Crystal record: Ti2MoAl5 (I4/mmm)

This crystal was modelled from Ti2TaAl5 (I4/mmm) by replacing Ta by Mo.

r2SCAN: meta-GGA DFT (VASP), gave the structure
PBEsol: plane-wave DFT (VASP), relaxed for itself
PET-OMAD-S: machine-learned potential, relaxed for itself
LDA: plane-wave DFT (GPAW), relaxed for itself

Computing times, on virtual CPUs of a shared Intel Xeon server
Method | k-points | One run
r2SCAN (VASP) | 10×10×10 | not given
PBEsol (VASP) | 10×10×10 | not given
LDA (GPAW) | 10×10×10 | 4.3 min on 8 CPUs
SCAN+rVV10 (VASP) | 10×10×10 | not given
PET-OMAD-S | n/a | under 1 s on 1 CPU
PBEsol+DMFT (w2dynamics) | 10×10×10 | not given
One run is the wall time to compute the 8-atom cell from scratch, at fixed geometry with those k-points, plus any analysis of its bands, orbitals and charges, which differs between methods. DMFT's k-points and times are for primitive cells, which can have fewer atoms, and one run covers its bands and all the iterations of its loop.

The density of states is a broadened average over interpolated bands, and can be 20% or more from the value at the Fermi level itself.

The crystal is tetragonal (I4/mmm). Its primitive cell in POSCAR format:
Ti2MoAl5
1.0
0 -3.8901 0
-3.8901 0 0
1.945 -1.945 -8.1444
Al Ti Mo
5 2 1
Direct
0.5 0.5 0
0.6248 0.8752 0.7504
0.3752 0.1248 0.2496
0.1248 0.3752 0.7504
0.8752 0.6248 0.2496
0.2472 0.7528 0.5055
0.7528 0.2472 0.4945
0 0 0

Formation energy (eV/atom): r2SCAN gives −0.349, PBEsol gives −0.308, PET-OMAD-S gives −0.297, LDA gives −0.318
Volume per atom (Å³): r2SCAN gives 15.41, PBEsol gives 15.26, PET-OMAD-S gives 15.22, LDA gives 14.88
Bulk modulus (GPa): PBEsol gives 132, PET-OMAD-S gives 129
Density of states at E_F (states/eV per atom): r2SCAN gives 0.58, PBEsol gives 0.71, LDA gives 0.70
Shear modulus (GPa): PBEsol gives 60, PET-OMAD-S gives 39
Highest phonon at Γ (cm⁻¹): PBEsol gives 346, PET-OMAD-S gives 340

It has no band gap in r2SCAN, and the states at the Fermi level are mainly Ti d and Mo d. Dynamical mean-field theory (PBEsol+DMFT in w2dynamics; U = 3.2 eV and J = 0.53 eV on Mo d; U = 3.7 eV and J = 0.57 eV on Ti d) describes the paramagnet at 600 K. Such results depend on U and J. The paramagnet is a Fermi liquid. It has a mass enhancement of 1.3 and no large unscreened d moment.

At 0 K, PBEsol finds it unstable, with imaginary vibration in a supercell of 16 atoms (down to 102i cm⁻¹).